Relaxed structures: Mg2Hg3STe4

One point defect at a time was put into Mg2Hg3STe4: Mg vacancy (next to 4 Te); S-on-Te antisite (site 2 of 4). The perfect cell has 30 atoms. Its lattice was held, and the atoms relaxed.

A neutral Mg vacancy (next to 4 Te) in Mg2Hg3STe4 (Cm), 30-atom cell, spin-polarized, relaxed in PBE (VASP):
29
Lattice="-6.8447 -7.5366 0.0054 6.8447 -7.5366 0.0054 0 5.5426 9.6894" pbc="T T T"
Mg -2.336 -7.584 0.142
Mg 2.336 -7.584 0.142
Te -4.732 -8.065 1.508
Te 4.732 -8.065 1.508
Te 0 -8.244 1.59
Hg 0 -11.134 1.762
Hg -2.298 -3.294 1.868
Hg 2.298 -3.294 1.868
Te -4.57 -4.208 3.448
Te 0 -4.215 3.416
Te 4.57 -4.208 3.448
Mg -4.541 -7.017 4.146
Mg 4.541 -7.017 4.146
Mg 0 -7.004 4.183
S -2.274 -7.452 5.233
S 2.274 -7.452 5.233
S 0 0.12 5.23
Hg 0 -2.496 5.695
Hg -4.665 -2.516 5.762
Hg 4.665 -2.516 5.762
Te -2.288 -3.287 7.264
Te 2.288 -3.287 7.264
Te 0 -10.693 7.452
Hg 0 1.523 7.504
Hg -2.16 -6.136 7.625
Hg 2.16 -6.136 7.625
Te 0 -7.22 9.109
Te -2.281 0.705 9.096
Te 2.281 0.705 9.096

A neutral S-on-Te antisite (site 2 of 4) in Mg2Hg3STe4 (Cm), 30-atom cell, relaxed in PBE (VASP):
30
Lattice="-6.8447 -7.5366 0.0054 6.8447 -7.5366 0.0054 0 5.5426 9.6894" pbc="T T T"
Mg -2.294 -7.546 0.113
Mg 0.012 -0.01 0.108
Te 0.054 -8.133 1.533
Te 4.509 -8.133 1.533
Te -4.563 -8.214 1.612
Hg -0.022 -10.968 1.948
Hg 2.282 -3.564 1.878
Hg -2.259 -3.431 1.943
Te -4.563 -4.184 3.486
Te 0.018 -4.211 3.509
Te 4.545 -4.211 3.509
Mg -4.563 -6.973 4.182
Mg 0.002 -6.994 4.166
Mg 4.561 -6.994 4.166
S -2.296 -7.483 5.22
S 2.282 -7.366 5.249
S 0.014 0.053 5.214
Hg 0.113 -2.545 5.843
Hg 4.45 -2.545 5.843
Hg -4.563 -2.425 5.76
S 2.282 -3.283 7.243
Te -0.022 -10.805 7.287
Te -2.259 -3.268 7.282
Hg -2.29 -6.138 7.519
Hg 0.008 1.398 7.513
Hg 2.282 -5.946 7.559
Te 2.282 0.603 9.046
Te 0.015 -6.791 9.092
Te -2.296 0.746 9.087
Mg 2.282 -2.212 9.482
